CaTaIr2Al (I-4m2)

This crystal was built from CaZrIr2Al (I-4m2) by replacing Zr by Ta.

How was it computed?
We optimised the atoms and lattice with plane-wave r2SCAN, keeping the symmetry. For comparison we relaxed it with the hybrid HSE06.

Computing times, on virtual CPUs of a shared AMD EPYC server
Method | k-points | One run
r2SCAN | 9×9×9 | 46 s on 1 CPU
r2SCAN+D3(BJ) | 9×9×9 | 30 s on 1 CPU
HSE06 | 7×7×7 | 50 s on 4 CPUs
HSE12s | 7×7×7 | 46 s on 4 CPUs
One run is the wall time to compute the 5-atom cell from scratch, at fixed geometry with those k-points, plus any analysis of its bands, orbitals and charges, which differs between methods.

The plasma energy is the unscreened one, from the bands' slopes on the Fermi surface, which was sampled on a fine grid of its own, and not on the k-mesh. It is not the plasmon's energy, which is shifted by transitions between bands. Among metals that have been measured, Drude fits to optical data mostly come within 10% of such values for simple and noble metals. They are up to about 40% lower for transition metals and their compounds, and lower still for strongly correlated ones. The mean over directions is a root mean square. Spin-orbit coupling can matter with Ir and Ta: in tests on metals with 5d elements, it lowered the plasma energy by 5% typically and 17% at most. The resistivity is only the part that phonons cause in a perfect, ordered crystal, by the Boltzmann equation with harmonic phonons and no thermal expansion. In tests, half of 74 compounds measured 1.1 to 2 times r2SCAN's value, or 1.2 to 2.1 times PBEsol's, in part from their defects. A quarter measured more, carbides often several times as much, and a few about a third less than was computed. Spin-orbit coupling is left out, and can matter with Ir or Ta: in tests with Ta, W, Re, Ir and Pt, leaving it out put the resistivity 4 to 36% low. The mean over directions is the inverse of the mean conductivity, and is near a polycrystal's value. HSE06 tends to make a metal's bands too wide and its moments too large, so a GGA is often nearer to measurement.

Where are the atoms?
Tetragonal, I-4m2 (No. 119), with a = 4.153 Å, c = 11.157 Å
Al 2d (1/2, 0, 1/4)
Ca 2a (0, 0, 0)
Ta 2c (0, 1/2, 1/4)
Ir 4e (0, 0, 0.3836)

What does the calculation predict?
Property | r2SCAN | HSE06
Formation energy (eV/atom) | −0.735 | −0.733
Volume per atom (Å³) | 19.25 | 19.19
Resistivity from phonons at 300 K (mean over directions), in μΩ cm | 43.7 | n/a
Drude plasma energy (mean over directions), in eV | 3.66 | n/a

It has no band gap in r2SCAN. It has none in HSE06 or HSE12s either.

What is known of its stability?
At 0 K, r2SCAN finds no imaginary vibration in a supercell of 135 atoms.